Relaxed structures: BaZrAs2O8

In BaZrAs2O8, one As atom in 6 was replaced by Si, Ti or Ge. All runs used one cell of 36 atoms, in which the atoms and the lattice relaxed.

BaZrAs2O8 (P-3), relaxed in r2SCAN:
{"group": "P-3", "cell": {"a": 5.314, "c": 7.693}, "sites": [["As", "2d", "1/3", "2/3", 0.2556], ["Ba", "1a", 0, 0, 0], ["O", "2d", "1/3", "2/3", 0.0406], ["O", "6g", 0.0807, 0.3361, 0.3306], ["Zr", "1b", 0, 0, 0.5]]}

BaZrAs2O8 (P-3), relaxed in PBEsol:
{"group": "P-3", "cell": {"a": 5.361, "c": 7.553}, "sites": [["As", "2d", "1/3", "2/3", 0.2498], ["Ba", "1a", 0, 0, 0], ["O", "2d", "1/3", "2/3", 0.0298], ["O", "6g", 0.091, 0.3336, 0.3272], ["Zr", "1b", 0, 0, 0.5]]}

BaZrAs2O8 (P-3), relaxed in r2SCAN+D3(BJ):
{"group": "P-3", "cell": {"a": 5.25, "c": 7.678}, "sites": [["As", "2d", "1/3", "2/3", 0.2557], ["Ba", "1a", 0, 0, 0], ["O", "2d", "1/3", "2/3", 0.0402], ["O", "6g", 0.0689, 0.3362, 0.3305], ["Zr", "1b", 0, 0, 0.5]]}

BaZrAs2O8 (P-3), relaxed in HSE12:
{"group": "P-3", "cell": {"a": 5.415, "c": 7.617}, "sites": [["As", "2d", "1/3", "2/3", 0.7464], ["Ba", "1a", 0, 0, 0], ["O", "2d", "1/3", "2/3", 0.9621], ["O", "6g", 0.1152, 0.7791, 0.6704], ["Zr", "1b", 0, 0, 0.5]]}

Si substituting for As in BaZrAs2O8 (P-3), 1 in 6, spin-polarized, relaxed in r2SCAN:
{"group": "R3", "cell": {"a": 9.28, "c": 22.735}, "sites": [["As", "3a", 0, 0, 0.0836], ["As", "3a", 0, 0, 0.7503], ["As", "9b", 0.0031, 0.3342, 0.9152], ["Ba", "9b", 0.0006, 0.6738, 0.3336], ["O", "3a", 0, 0, 0.0107], ["O", "3a", 0, 0, 0.3495], ["O", "3a", 0, 0, 0.6775], ["O", "9b", 0.0156, 0.3473, 0.9883], ["O", "9b", 0.0498, 0.5246, 0.2271], ["O", "9b", 0.0512, 0.5235, 0.8889], ["O", "9b", 0.0528, 0.526, 0.5561], ["O", "9b", 0.1823, 0.1419, 0.4433], ["O", "9b", 0.1909, 0.1416, 0.1087], ["O", "9b", 0.1917, 0.1372, 0.7757], ["Si", "3a", 0, 0, 0.4218], ["Zr", "9b", 0.001, 0.6714, 0.4987]]}

Si substituting for As in BaZrAs2O8 (P-3), 1 in 6, spin-polarized, relaxed in PBEsol:
{"group": "R3", "cell": {"a": 9.38, "c": 22.371}, "sites": [["As", "3a", 0, 0, 0.252], ["As", "3a", 0, 0, 0.9185], ["As", "9b", 0.0002, 0.3353, 0.4167], ["Ba", "9b", 0.0212, 0.6675, 0.333], ["O", "3a", 0, 0, 0.3263], ["O", "3a", 0, 0, 0.6526], ["O", "3a", 0, 0, 0.9929], ["O", "9b", 0.0019, 0.3119, 0.6756], ["O", "9b", 0.029, 0.852, 0.5565], ["O", "9b", 0.037, 0.8506, 0.8926], ["O", "9b", 0.046, 0.8577, 0.2255], ["O", "9b", 0.1835, 0.8111, 0.1036], ["O", "9b", 0.185, 0.3729, 0.4442], ["O", "9b", 0.1878, 0.3762, 0.7769], ["Si", "3a", 0, 0, 0.5792], ["Zr", "9b", 0.0045, 0.6686, 0.1681]]}

Si substituting for As in BaZrAs2O8 (P-3), 1 in 6, spin-polarized, relaxed in r2SCAN+D3(BJ):
{"group": "R3", "cell": {"a": 9.146, "c": 22.734}, "sites": [["As", "3a", 0, 0, 0.0841], ["As", "3a", 0, 0, 0.7508], ["As", "9b", 0.0035, 0.3342, 0.9149], ["Ba", "9b", 0.0007, 0.6713, 0.3336], ["O", "3a", 0, 0, 0.0112], ["O", "3a", 0, 0, 0.3491], ["O", "3a", 0, 0, 0.678], ["O", "9b", 0.0135, 0.3452, 0.9882], ["O", "9b", 0.0605, 0.5292, 0.2264], ["O", "9b", 0.0625, 0.5291, 0.889], ["O", "9b", 0.0633, 0.5318, 0.5565], ["O", "9b", 0.1881, 0.1363, 0.4429], ["O", "9b", 0.1965, 0.1322, 0.776], ["O", "9b", 0.1966, 0.1354, 0.109], ["Si", "3a", 0, 0, 0.4214], ["Zr", "9b", 0.0004, 0.6716, 0.4987]]}

Ti substituting for As in BaZrAs2O8 (P-3), 1 in 6, spin-polarized, relaxed in r2SCAN:
{"group": "R3", "cell": {"a": 9.359, "c": 22.7}, "sites": [["As", "3a", 0, 0, 0.2495], ["As", "3a", 0, 0, 0.9123], ["As", "9b", 0.0022, 0.335, 0.4178], ["Ba", "9b", 0.0018, 0.6591, 0.6666], ["O", "3a", 0, 0, 0.3226], ["O", "3a", 0, 0, 0.6628], ["O", "3a", 0, 0, 0.9855], ["O", "9b", 0.0087, 0.3354, 0.3443], ["O", "9b", 0.0467, 0.8589, 0.2242], ["O", "9b", 0.0499, 0.8451, 0.5605], ["O", "9b", 0.066, 0.8726, 0.8873], ["O", "9b", 0.1876, 0.3791, 0.1086], ["O", "9b", 0.1887, 0.3797, 0.4438], ["O", "9b", 0.1902, 0.3815, 0.7739], ["Ti", "3a", 0, 0, 0.5834], ["Zr", "9b", 0.0001, 0.6672, 0.8343]]}

Ti substituting for As in BaZrAs2O8 (P-3), 1 in 6, spin-polarized, relaxed in PBEsol:
{"group": "R3", "cell": {"a": 9.438, "c": 22.363}, "sites": [["As", "3a", 0, 0, 0.5812], ["As", "3a", 0, 0, 0.9179], ["As", "9b", 0.0016, 0.3336, 0.083], ["Ba", "9b", 0.0018, 0.6672, 0.9998], ["O", "3a", 0, 0, 0.33], ["O", "3a", 0, 0, 0.6558], ["O", "3a", 0, 0, 0.9926], ["O", "9b", 0.0149, 0.3359, 0.0082], ["O", "9b", 0.0394, 0.8545, 0.8919], ["O", "9b", 0.0401, 0.8393, 0.2277], ["O", "9b", 0.0586, 0.8674, 0.5553], ["O", "9b", 0.1844, 0.3707, 0.1109], ["O", "9b", 0.1845, 0.8143, 0.7737], ["O", "9b", 0.1864, 0.8132, 0.439], ["Ti", "3a", 0, 0, 0.2507], ["Zr", "9b", 0.0003, 0.6656, 0.1678]]}

Ti substituting for As in BaZrAs2O8 (P-3), 1 in 6, spin-polarized, relaxed in r2SCAN+D3(BJ):
{"group": "R3", "cell": {"a": 9.222, "c": 22.698}, "sites": [["As", "3a", 0, 0, 0.0883], ["As", "3a", 0, 0, 0.7503], ["As", "9b", 0.0005, 0.3313, 0.2486], ["Ba", "9b", 0.0099, 0.6727, 0.6666], ["O", "3a", 0, 0, 0.015], ["O", "3a", 0, 0, 0.3374], ["O", "3a", 0, 0, 0.6773], ["O", "9b", 0.0041, 0.3291, 0.3222], ["O", "9b", 0.0567, 0.5262, 0.2247], ["O", "9b", 0.0573, 0.5284, 0.89], ["O", "9b", 0.059, 0.5286, 0.5588], ["O", "9b", 0.1843, 0.728, 0.1065], ["O", "9b", 0.1933, 0.1357, 0.7756], ["O", "9b", 0.1979, 0.1223, 0.1129], ["Ti", "3a", 0, 0, 0.417], ["Zr", "9b", 0.0001, 0.6666, 0.8323]]}

Ge substituting for As in BaZrAs2O8 (P-3), 1 in 6, spin-polarized, relaxed in r2SCAN:
{"group": "R3", "cell": {"a": 9.296, "c": 22.735}, "sites": [["As", "3a", 0, 0, 0.2492], ["As", "3a", 0, 0, 0.9135], ["As", "9b", 0.0012, 0.3312, 0.7514], ["Ba", "9b", 0.0016, 0.6623, 0.6664], ["Ge", "3a", 0, 0, 0.5817], ["O", "3a", 0, 0, 0.3222], ["O", "3a", 0, 0, 0.6597], ["O", "3a", 0, 0, 0.9865], ["O", "9b", 0.0096, 0.341, 0.3447], ["O", "9b", 0.0511, 0.8529, 0.5591], ["O", "9b", 0.0523, 0.8615, 0.2241], ["O", "9b", 0.0616, 0.8678, 0.8887], ["O", "9b", 0.1895, 0.3834, 0.108], ["O", "9b", 0.1916, 0.3853, 0.4436], ["O", "9b", 0.1927, 0.8067, 0.7753], ["Zr", "9b", 0.0001, 0.6694, 0.5011]]}

Ge substituting for As in BaZrAs2O8 (P-3), 1 in 6, spin-polarized, relaxed in PBEsol:
{"group": "R3", "cell": {"a": 9.368, "c": 22.413}, "sites": [["As", "3a", 0, 0, 0.2512], ["As", "3a", 0, 0, 0.9155], ["As", "9b", 0.0006, 0.3313, 0.7499], ["Ba", "9b", 0.0014, 0.6719, 0.6665], ["Ge", "3a", 0, 0, 0.5831], ["O", "3a", 0, 0, 0.3255], ["O", "3a", 0, 0, 0.6621], ["O", "3a", 0, 0, 0.9899], ["O", "9b", 0.0162, 0.3463, 0.3418], ["O", "9b", 0.043, 0.8483, 0.5592], ["O", "9b", 0.0464, 0.8578, 0.2252], ["O", "9b", 0.054, 0.8623, 0.8899], ["O", "9b", 0.1874, 0.8122, 0.1059], ["O", "9b", 0.1883, 0.377, 0.4434], ["O", "9b", 0.1884, 0.8097, 0.7745], ["Zr", "9b", 0.0024, 0.6674, 0.1679]]}

Ge substituting for As in BaZrAs2O8 (P-3), 1 in 6, spin-polarized, relaxed in r2SCAN+D3(BJ):
{"group": "R3", "cell": {"a": 9.172, "c": 22.72}, "sites": [["As", "3a", 0, 0, 0.0868], ["As", "3a", 0, 0, 0.751], ["As", "9b", 0.0037, 0.3357, 0.9151], ["Ba", "9b", 0.0068, 0.6713, 0.6669], ["Ge", "3a", 0, 0, 0.4181], ["O", "3a", 0, 0, 0.0137], ["O", "3a", 0, 0, 0.3401], ["O", "3a", 0, 0, 0.678], ["O", "9b", 0.0012, 0.3257, 0.3219], ["O", "9b", 0.0595, 0.5271, 0.2251], ["O", "9b", 0.0617, 0.5302, 0.89], ["O", "9b", 0.0618, 0.5313, 0.5579], ["O", "9b", 0.1911, 0.7276, 0.1075], ["O", "9b", 0.1955, 0.1337, 0.776], ["O", "9b", 0.1979, 0.1277, 0.1115], ["Zr", "9b", 0.0034, 0.667, 0.1655]]}
